Trigonal RbBiSe2 from first principles

This crystal was built from NaSbO2 (R-3m; itself made from CaO by substitution) by replacing Sb by Bi, then replacing Na by Rb, then replacing O by Se.

Method
Structure relaxed by PBE in the program Quantum ESPRESSO. Also run on that structure: the hybrid HSE06@PBE (GPAW). Relaxed separately: the machine-learned potential MACE-MPA-0 and SCAN (VASP).

Computing times, on virtual CPUs of a shared server
Method | k-points | One run
PBE (Quantum ESPRESSO) | 7×7×7 | 3.2 min on 2 CPUs
SCAN (VASP) | 7×7×7 | not given
HSE06@PBE (GPAW) | 4×4×4 | not given
MACE-MPA-0 | n/a | under 1 s on 1 CPU
One run is the wall time to compute the 4-atom cell from scratch, at fixed geometry with those k-points, plus any analysis of its bands, orbitals and charges, which differs between methods.

The HSE06@PBE k-mesh misses a band edge, which was reached by a step of 0.10 eV along the PBE bands. Spin-orbit coupling is left out of the properties listed below, though the crystal holds Bi.

Properties
Property | Method and value
Band gap (eV) | PBE gives 1.07, HSE06@PBE gives 1.63, SCAN gives 1.26
Formation energy (eV/atom) | PBE gives −0.789, MACE-MPA-0 gives −0.801
Volume per atom (Å³) | PBE gives 33.10, MACE-MPA-0 gives 33.09, SCAN gives 32.13
Bulk modulus (GPa) | MACE-MPA-0 gives 30
Harmonic-mean electron mass (m_e) | PBE gives 0.178, SCAN gives 0.186

In PBE the gap is indirect; the valence edge is mainly Se p; the conduction edge is mainly Bi p.

Stability
At 0 K, MACE-MPA-0 finds no imaginary vibration in a supercell of 16 atoms.

Structure
data_RbBiSe2
_symmetry_space_group_name_H-M 'R-3m'
_symmetry_Int_Tables_number 166
_cell_length_a 4.357
_cell_length_b 4.357
_cell_length_c 24.162
_cell_angle_alpha 90
_cell_angle_beta 90
_cell_angle_gamma 120
loop_
_atom_site_label
_atom_site_fract_x
_atom_site_fract_y
_atom_site_fract_z
Se1 0 0 0.2344
Rb1 0 0 0
Bi1 0 0 0.5

Rb has 6 Se at 3.47 Å; Bi has 6 Se at 3.00 Å.